NaLiAl2Te4 (I-4)

This crystal was built from NaLiGa2Te4 (I-4) by replacing Ga by Al.

Our DFT code relaxed the cell in HSE06, with our DFT code's soft PAW datasets, plane waves to 420 eV, Gaussian smearing of 0.02 eV. A copy was also relaxed with r2SCAN (our DFT code) and the machine-learned potential PET-OMAD-S+D3(BJ).

Computing times, on virtual CPUs of a shared AMD EPYC server
Method | k-points | One run
HSE06 (our DFT code) | 5×5×5 | 70 s on 4 CPUs
r2SCAN (our DFT code) | 5×5×5 | 58 s on 1 CPU
r2SCAN+D3(BJ) (our DFT code) | 5×5×5 | 37 s on 1 CPU
mBEEF (VASP) | 5×5×5 | not given
M06-HF (VASP) | 3×3×3 | not given
HSE06+BSE (VASP) | 5×5×5 | not given
PET-OMAD-S+D3(BJ) | n/a | under 1 s on 1 CPU
One run is the wall time to compute the 8-atom cell from scratch, at fixed geometry with those k-points, plus any analysis of its bands, orbitals and charges, which differs between methods. The time of a method with +BSE in its name includes its semilocal bands and screening, but not the run whose gap it borrows.

Spin-orbit coupling is left out of the properties listed below, though the crystal holds Te.

data_NaLiAl2Te4
_symmetry_space_group_name_H-M 'I-4'
_symmetry_Int_Tables_number 82
_cell_length_a 6.728
_cell_length_b 6.728
_cell_length_c 11.413
_cell_angle_alpha 90
_cell_angle_beta 90
_cell_angle_gamma 90
loop_
_atom_site_label
_atom_site_fract_x
_atom_site_fract_y
_atom_site_fract_z
Li1 0.5 0 0.25
Na1 0 0 0
Al1 0 0 0.5
Al2 0 0.5 0.25
Te1 0.2102 0.2384 0.368

Na has 4 Te at 3.03 Å; Li has 4 Te at 2.86 Å; Al has 4 Te at 2.62 to 2.63 Å.

Method | Band gap (eV) | Formation energy (eV/atom) | Volume per atom (Å³) | Harmonic-mean hole mass (m_e)
HSE06 | 3.29 | −0.828 | 32.29 | n/a
r2SCAN | 2.92 | −0.834 | 32.37 | 0.53
PET-OMAD-S+D3(BJ) | n/a | −0.554 | 30.05 | n/a

In HSE06 the gap is direct. M06-HF typically makes a semiconductor's gap 4.5 eV too wide. The hybrid M06-HF in the program VASP disagrees on the band gap, giving 7.52 eV. Excitons were added by the Bethe-Salpeter equation (HSE06+BSE, in VASP), on r2SCAN bands moved rigidly to the gap of HSE06. The equation's k-mesh and limited bands can put its refractive index 5% off, or 10% near the absorption edge. HSE06's gap is often 1 to 3 eV too narrow in a wide-gap crystal, and about 1 eV in a thin film, which puts the excitons too low by as much, and an index up to 15% too high. In HSE06+BSE, the mean refractive index at 589 nm is 2.78.

At 0 K, HSE06 finds no imaginary vibration at the zone centre, though PET-OMAD-S+D3(BJ) finds it unstable against strain.